Relaxed structures: Nb3W2Mo2

Films of Nb3W2Mo2 with (10-11) faces were cut to different thicknesses. Each has the bulk's composition, and bare surfaces. Indices refer to the conventional cell of the ordered crystal (R-3m). The in-plane lattice was held at the bulk's, and all atoms relaxed.

The (10-11) surface of Nb3W2Mo2 (R-3m), 3.8 Å film, relaxed in r2SCAN:
7
Lattice="4.5362 0 0 -2.2681 6.6314 0 0 0 16.2712" pbc="T T F"
W 0 2.29 6.875
Mo 2.268 6.247 7.12
Nb 2.268 3.486 7.789
Nb 2.268 0.781 8.136
Nb 0 4.707 8.482
Mo 0 1.946 9.151
W 2.268 5.903 9.396

The (10-11) surface of Nb3W2Mo2 (R-3m), 3.8 Å film, relaxed in PBEsol:
7
Lattice="4.5098 0 0 -2.2549 6.5732 0 0 0 16.2712" pbc="T T F"
W 0 2.273 6.866
Mo 2.255 6.199 7.13
Nb 2.255 3.454 7.787
Nb 2.255 0.774 8.136
Nb 0 4.667 8.485
Mo 0 1.921 9.141
W 2.255 5.848 9.405

The (10-11) surface of Nb3W2Mo2 (R-3m), 7.7 Å film, relaxed in r2SCAN:
14
Lattice="4.5362 0 0 -2.2681 6.6314 0 0 0 20.0996" pbc="T T F"
W 0 2.214 6.809
Mo 2.268 6.268 7.227
Nb 2.268 3.474 7.546
Nb 2.268 0.787 8.089
Nb 0 4.622 8.57
Mo 0 1.962 9.266
W 2.268 5.86 9.765
W 2.268 3.113 10.335
Mo 2.268 0.38 10.834
Nb 0 4.351 11.529
Nb 0 1.554 12.011
Nb 2.268 5.499 12.553
Mo 2.268 2.705 12.873
W 2.268 0.128 13.29

The (10-11) surface of Nb3W2Mo2 (R-3m), 7.7 Å film, relaxed in PBEsol:
14
Lattice="4.5098 0 0 -2.2549 6.5732 0 0 0 20.0996" pbc="T T F"
W 0 2.199 6.818
Mo 2.255 6.218 7.241
Nb 2.255 3.445 7.567
Nb 2.255 0.778 8.098
Nb 0 4.589 8.587
Mo 0 1.943 9.274
W 2.255 5.808 9.771
W 2.255 3.086 10.328
Mo 2.255 0.379 10.826
Nb 0 4.305 11.513
Nb 0 1.543 12.001
Nb 2.255 5.45 12.532
Mo 2.255 2.676 12.858
W 2.255 0.122 13.282

The (10-11) surface of Nb3W2Mo2 (R-3m), 11.5 Å film, relaxed in r2SCAN:
21
Lattice="4.5362 0 0 -2.2681 6.6314 0 0 0 23.9281" pbc="T T F"
W 0 2.201 6.785
Mo 2.268 6.299 7.184
Nb 2.268 3.472 7.543
Nb 2.268 0.787 8.1
Nb 0 4.643 8.568
Mo 0 1.951 9.248
W 2.268 5.882 9.731
W 2.268 3.118 10.299
Mo 2.268 0.383 10.855
Nb 0 4.319 11.398
Nb 0 1.561 11.964
Nb 2.268 5.435 12.53
Mo 2.268 2.739 13.073
W 2.268 0.005 13.629
W 0 3.872 14.197
Mo 0 1.172 14.681
Nb 2.268 5.111 15.36
Nb 2.268 2.335 15.828
Nb 0 6.282 16.385
Mo 0 3.455 16.745
W 0 0.921 17.143

The (10-11) surface of Nb3W2Mo2 (R-3m), 11.5 Å film, relaxed in PBEsol:
21
Lattice="4.5098 0 0 -2.2549 6.5732 0 0 0 23.9281" pbc="T T F"
W 0 2.187 6.809
Mo 2.255 6.24 7.214
Nb 2.255 3.445 7.575
Nb 2.255 0.778 8.119
Nb 0 4.605 8.592
Mo 0 1.931 9.267
W 2.255 5.828 9.75
W 2.255 3.092 10.309
Mo 2.255 0.381 10.86
Nb 0 4.278 11.403
Nb 0 1.548 11.964
Nb 2.255 5.391 12.525
Mo 2.255 2.714 13.068
W 2.255 0.004 13.619
W 0 3.84 14.178
Mo 0 1.165 14.661
Nb 2.255 5.063 15.336
Nb 2.255 2.317 15.809
Nb 0 6.223 16.353
Mo 0 3.429 16.715
W 0 0.908 17.119
